Relaxed structures: TaW2Mo

Films of TaW2Mo with (010) faces were cut to different thicknesses. Each has the bulk's composition, and bare surfaces. Indices refer to the conventional cell of the ordered crystal (Cmm2). The in-plane lattice was held at the bulk's, and all atoms relaxed.

The (010) surface of TaW2Mo (Cmm2), 4.5 Å film, relaxed in PBEsol (VASP):
8
Lattice="3.1709 0 0 0 8.9555 0 0 0 15.2571" pbc="T T F"
Ta 1.585 8.948 6.452
W 0 2.205 6.625
W 1.585 4.478 6.649
Mo 0 6.757 6.64
W 1.585 2.205 8.632
W 0 4.478 8.608
Mo 1.585 6.757 8.617
Ta 0 8.948 8.805

The (010) surface of TaW2Mo (Cmm2), 6.8 Å film, relaxed in PBEsol (VASP):
12
Lattice="3.1709 0 0 0 8.9555 0 0 0 17.5142" pbc="T T F"
Ta 1.585 8.949 6.437
W 0 2.283 6.587
W 1.585 4.487 6.608
Mo 0 6.673 6.582
W 1.585 2.241 8.757
W 0 4.487 8.757
Mo 1.585 6.714 8.757
Ta 0 8.942 8.757
W 0 2.283 10.927
W 1.585 4.487 10.906
Mo 0 6.673 10.933
Ta 1.585 8.949 11.077

The (010) surface of TaW2Mo (Cmm2), 9.0 Å film, relaxed in PBEsol (VASP):
16
Lattice="3.1709 0 0 0 8.9555 0 0 0 19.7713" pbc="T T F"
Ta 1.585 0 6.432
W 0 2.289 6.588
W 1.585 4.476 6.602
Mo 0 6.669 6.593
Mo 1.585 6.697 8.745
Ta 0 8.946 8.721
W 1.585 2.26 8.753
W 0 4.486 8.769
W 0 2.26 11.018
W 1.585 4.486 11.002
Mo 0 6.697 11.026
Ta 1.585 8.946 11.05
W 1.585 2.289 13.183
W 0 4.476 13.169
Mo 1.585 6.669 13.178
Ta 0 0 13.339

The (010) surface of TaW2Mo (Cmm2), 11.3 Å film, relaxed in PBEsol (VASP):
20
Lattice="3.1709 0 0 0 8.9555 0 0 0 22.0284" pbc="T T F"
Ta 1.585 0 6.442
W 0 2.298 6.587
W 1.585 4.478 6.603
Mo 0 6.66 6.592
Mo 1.585 6.692 8.742
Ta 0 8.946 8.723
W 1.585 2.265 8.755
W 0 4.485 8.771
W 0 2.278 11.014
W 1.585 4.49 11.014
Mo 0 6.676 11.014
Ta 1.585 8.939 11.014
W 1.585 2.265 13.273
W 0 4.485 13.257
Mo 1.585 6.692 13.286
Ta 0 8.946 13.305
W 0 2.298 15.441
W 1.585 4.478 15.425
Mo 0 6.66 15.436
Ta 1.585 0 15.586
